Relaxed structures: Zn2SnGeAsSb3

Hydrostatic pressure was applied to Zn2SnGeAsSb3. The atoms and the lattice relaxed at each pressure.

Zn2SnGeAsSb3 (P1), relaxed in PBEsol (VASP):
8
Lattice="6.7706 -3.0352 0.0006 6.777 3.0496 0.001 -2.6956 -0.0025 5.4427" pbc="T T T"
Sb 6.78 -1.515 0.095
Zn 11.55 -0.002 0.794
Sb 9.496 1.535 1.23
Ge 7.392 0.166 2.081
As 5.514 1.679 2.686
Sn 3.46 0.155 3.356
Sb 8.028 -1.352 4.162
Zn -0.689 0.001 4.654

Zn2SnGeAsSb3 (P1), at 0.5 GPa, relaxed in PBEsol (VASP):
8
Lattice="6.7504 -3.0255 0.0008 6.7568 3.04 0.0011 -2.6875 -0.0026 5.426" pbc="T T T"
Sb 6.76 -1.511 0.095
Zn 11.516 -0.002 0.792
Sb 9.468 1.53 1.225
Ge 7.37 0.166 2.075
As 5.498 1.675 2.677
Sn 3.449 0.155 3.345
Sb 8.003 -1.347 4.151
Zn -0.688 0.001 4.639

Zn2SnGeAsSb3 (P1), at 1 GPa, relaxed in PBEsol (VASP):
8
Lattice="6.7303 -3.0171 0.0016 6.7368 3.0317 0.0018 -2.679 -0.0027 5.4095" pbc="T T T"
Sb 6.741 -1.508 0.096
Zn 11.483 -0.002 0.792
Sb 9.441 1.526 1.22
Ge 7.349 0.165 2.07
As 5.482 1.67 2.67
Sn 3.439 0.155 3.336
Sb 7.978 -1.343 4.141
Zn -0.686 0.001 4.624

Zn2SnGeAsSb3 (P1), at 1.5 GPa, relaxed in PBEsol (VASP):
8
Lattice="6.7108 -3.0085 0.0016 6.7173 3.023 0.0017 -2.6712 -0.0027 5.3942" pbc="T T T"
Sb 6.721 -1.505 0.096
Zn 11.45 -0.003 0.79
Sb 9.414 1.521 1.215
Ge 7.328 0.165 2.064
As 5.467 1.667 2.663
Sn 3.429 0.154 3.326
Sb 7.954 -1.339 4.13
Zn -0.685 0.001 4.611
